ZrNi2Si2 (P4/nmm)

The starting structure is a calculated one from the Alexandria database (agm002355440).

We optimised the atoms and lattice with plane-wave r2SCAN in VASP, keeping the symmetry. We then ran the hybrid HSE06 (VASP) on the result. For comparison we relaxed it with PBEsol (VASP) and the machine-learned potential PET-OMat-S.

Computing times, on virtual CPUs of a shared Intel Xeon server
Method | k-points | One run
r2SCAN (VASP) | 8×8×3 | not given
r2SCAN (GPAW) | 8×8×3 | 5.3 min on 8 CPUs
PBEsol (VASP) | 8×8×3 | not given
OFR2 (VASP) | 8×8×3 | not given
r2SCAN+rVV10 (VASP) | 8×8×3 | not given
HSE06 (VASP) | 8×8×4 | not given
PET-OMat-S | n/a | under 1 s on 1 CPU
One run is the wall time to compute the 10-atom cell from scratch, at fixed geometry with those k-points, plus any analysis of its bands, orbitals and charges, which differs between methods. HSE06 (VASP) takes its exact exchange from every second k-point along each axis.

The properties listed below are for a state with no moment on Ni. HSE06 tends to make a metal's bands too wide and its moments too large, so a GGA is often nearer to measurement. The density of states is a broadened average over interpolated bands, and can be 20% or more from the value at the Fermi level itself.

The crystal is tetragonal (P4/nmm). Its primitive cell in POSCAR format:
ZrNi2Si2
1.0
3.8242 0 0
0 3.8242 0
0 0 9.2323
Si Ni Zr
4 4 2
Direct
0 0 0.5
0.5 0.5 0.5
0.5 0 0.867
0 0.5 0.133
0 0 0
0.5 0.5 0
0.5 0 0.6265
0 0.5 0.3735
0.5 0 0.2514
0 0.5 0.7486

At 0 K, PBEsol finds no imaginary vibration at the zone centre.

Property | Method and value
Formation energy (eV/atom) | r2SCAN gives −0.836, PBEsol gives −0.891, PET-OMat-S gives −0.807
Volume per atom (Å³) | r2SCAN gives 13.50, PBEsol gives 13.39, PET-OMat-S gives 13.72
Bulk modulus (GPa) | PET-OMat-S gives 167
Density of states at E_F (states/eV per atom) | r2SCAN gives 0.39, HSE06 gives 0.26, PBEsol gives 0.44
Highest phonon at Γ (cm⁻¹) | PBEsol gives 442, PET-OMat-S gives 435

It has no band gap in r2SCAN, and the states at the Fermi level are mainly Ni d and Zr d. It has none in HSE06 either.